Crystal record: Ru2CoMn2 (I4mm)

This crystal was derived from Fe2CoNi2 (I4mm; itself made from Fe by substitution) by replacing Ni by Mn, then replacing Fe by Ru.

How was it computed?
Structure relaxed by PBEsol in a DFT program. Also run on that structure: r2SCAN+rVV10. Relaxed separately: the machine-learned potential PET-OMat-S.

Computing times, on virtual CPUs of a shared Intel Xeon (Granite Rapids) server
Method | k-points | One run
PBEsol | 13×13×13 | 1.7 min on 6 CPUs
r2SCAN+rVV10 | 13×13×13 | 2.8 min on 4 CPUs
PET-OMat-S | n/a | under 1 s on 1 CPU
One run is the wall time to compute the 5-atom cell from scratch, at fixed geometry with those k-points, plus any analysis of its bands, orbitals and charges, which differs between methods.

The density of states is a broadened average over interpolated bands, and can be 20% or more from the value at the Fermi level itself. The formation energy's elemental references include antiferromagnetic fcc Mn. Bulk Ru2CoMn2 was computed with parallel spins. At its relaxed geometry under PBEsol, the lower of two antiparallel starts ends about 35 meV per magnetic atom higher, and no other order was tried.

What does the calculation predict?
Property | PBEsol | PET-OMat-S | r2SCAN+rVV10
Formation energy (eV/atom) | 0.151 | 0.069 | n/a
Spin moment per atom (μB) | 1.33 | n/a | 1.51
Volume per atom (Å³) | 12.24 | 12.85 | n/a
Bulk modulus (GPa) | n/a | 184 | n/a
Density of states at E_F (states/eV per atom) | 1.07 | n/a | 0.83

It has no band gap in PBEsol, and the states at the Fermi level are mainly Ru d, Mn d and Co d.

What is known of its stability?
At 0 K, PET-OMat-S finds no imaginary vibration in a supercell of 80 atoms. In PBEsol it is unstable against its elements.

Where are the atoms?
data_Ru2CoMn2
_symmetry_space_group_name_H-M 'I4mm'
_symmetry_Int_Tables_number 107
_cell_length_a 2.903
_cell_length_b 2.903
_cell_length_c 14.515
_cell_angle_alpha 90
_cell_angle_beta 90
_cell_angle_gamma 90
loop_
_atom_site_label
_atom_site_fract_x
_atom_site_fract_y
_atom_site_fract_z
Ru1 0 0 0.6017
Ru2 0 0 0.8022
Co1 0 0 0.9934
Mn1 0 0 0.1975
Mn2 0 0 0.4053